Relaxed structures: Ta2Se

In Ta2Se, one Ta atom in 16 (13-fold site) was replaced by Na or Ru. All runs used one cell of 24 atoms, in which the atoms and the lattice relaxed.

Ta2Se (P4/nmm), relaxed in r2SCAN+rVV10+SOC:
{"group": "P4/nmm", "origin": 2, "cell": {"a": 3.368, "c": 9.988}, "sites": [["Se", "2c", 0.25, 0.25, 0.3598], ["Ta", "2c", 0.25, 0.25, 0.0762], ["Ta", "2c", 0.25, 0.25, 0.7608]]}

Na substituting for Ta (13-fold site) in Ta2Se (P4/nmm), 1 in 16, relaxed in r2SCAN+rVV10:
{"group": "I4mm", "cell": {"a": 6.769, "c": 20.023}, "sites": [["Na", "2a", 0, 0, 0.3648], ["Se", "2a", 0, 0, 0.1814], ["Se", "2a", 0, 0, 0.679], ["Se", "4b", 0, 0.5, 0.1804], ["Se", "8c", 0.2401, 0.2401, 0.8227], ["Ta", "2a", 0, 0, 0.0396], ["Ta", "2a", 0, 0, 0.5386], ["Ta", "2a", 0, 0, 0.88], ["Ta", "4b", 0, 0.5, 0.0385], ["Ta", "4b", 0, 0.5, 0.3798], ["Ta", "8c", 0.2485, 0.2485, 0.4625], ["Ta", "8c", 0.2489, 0.2489, 0.1196]]}

Na substituting for Ta (13-fold site) in Ta2Se (P4/nmm), 1 in 16, relaxed in rVV10:
{"group": "I4mm", "cell": {"a": 6.854, "c": 20.362}, "sites": [["Na", "2a", 0, 0, 0.3673], ["Se", "2a", 0, 0, 0.1816], ["Se", "2a", 0, 0, 0.6796], ["Se", "4b", 0, 0.5, 0.1809], ["Se", "8c", 0.2404, 0.2404, 0.8222], ["Ta", "2a", 0, 0, 0.0391], ["Ta", "2a", 0, 0, 0.5384], ["Ta", "2a", 0, 0, 0.8804], ["Ta", "4b", 0, 0.5, 0.0382], ["Ta", "4b", 0, 0.5, 0.3811], ["Ta", "8c", 0.2487, 0.2487, 0.4627], ["Ta", "8c", 0.2492, 0.2492, 0.1184]]}

Ru substituting for Ta (13-fold site) in Ta2Se (P4/nmm), 1 in 16, relaxed in r2SCAN+rVV10:
{"group": "I4mm", "cell": {"a": 6.709, "c": 20.202}, "sites": [["Ru", "2a", 0, 0, 0.3989], ["Se", "2a", 0, 0, 0.178], ["Se", "2a", 0, 0, 0.6811], ["Se", "4b", 0, 0.5, 0.1781], ["Se", "8c", 0.2481, 0.2481, 0.8206], ["Ta", "2a", 0, 0, 0.0371], ["Ta", "2a", 0, 0, 0.5412], ["Ta", "2a", 0, 0, 0.8758], ["Ta", "4b", 0, 0.5, 0.0373], ["Ta", "4b", 0, 0.5, 0.3788], ["Ta", "8c", 0.2487, 0.2487, 0.4614], ["Ta", "8c", 0.2489, 0.2489, 0.6179]]}

Ru substituting for Ta (13-fold site) in Ta2Se (P4/nmm), 1 in 16, relaxed in rVV10:
{"group": "I4mm", "cell": {"a": 6.794, "c": 20.567}, "sites": [["Ru", "2a", 0, 0, 0.3993], ["Se", "2a", 0, 0, 0.1788], ["Se", "2a", 0, 0, 0.6813], ["Se", "4b", 0, 0.5, 0.1785], ["Se", "8c", 0.2477, 0.2477, 0.8202], ["Ta", "2a", 0, 0, 0.0371], ["Ta", "2a", 0, 0, 0.5407], ["Ta", "2a", 0, 0, 0.877], ["Ta", "4b", 0, 0.5, 0.037], ["Ta", "4b", 0, 0.5, 0.38], ["Ta", "8c", 0.2491, 0.2491, 0.6168], ["Ta", "8c", 0.2491, 0.2491, 0.4617]]}

Ru substituting for Ta (13-fold site) in Ta2Se (P4/nmm), 1 in 16, relaxed in r2SCAN+rVV10+SOC:
{"group": "I4mm", "cell": {"a": 6.705, "c": 20.229}, "sites": [["Ru", "2a", 0, 0, 0.3991], ["Se", "2a", 0, 0, 0.1781], ["Se", "2a", 0, 0, 0.6806], ["Se", "4b", 0, 0.5, 0.1779], ["Se", "8c", 0.2481, 0.2481, 0.8207], ["Ta", "2a", 0, 0, 0.0373], ["Ta", "2a", 0, 0, 0.5411], ["Ta", "2a", 0, 0, 0.8759], ["Ta", "4b", 0, 0.5, 0.0373], ["Ta", "4b", 0, 0.5, 0.3789], ["Ta", "8c", 0.2488, 0.2488, 0.4613], ["Ta", "8c", 0.2491, 0.2491, 0.6179]]}
